Relaxed structures: TiGa3N4

In TiGa3N4, every Ga atom was replaced by Al, Y or In. Each began in the structure of TiGa3N4, and the atoms and the lattice relaxed within its symmetry.

TiAl3N4 (Pm-3m), relaxed in PBE (Quantum ESPRESSO):
{"group": "Pm-3m", "cell": {"a": 4.139}, "sites": [["Al", "3d", 0, 0, 0.5], ["N", "1a", 0, 0, 0], ["N", "3c", 0, 0.5, 0.5], ["Ti", "1b", 0.5, 0.5, 0.5]]}

TiAl3N4 (Pm-3m), held on the lattice of TiGa3N4, spin-polarized, relaxed in PBE (Quantum ESPRESSO):
{"group": "Pm-3m", "cell": {"a": 4.302}, "sites": [["Al", "3d", 0, 0, 0.5], ["N", "1a", 0, 0, 0], ["N", "3c", 0, 0.5, 0.5], ["Ti", "1b", 0.5, 0.5, 0.5]]}
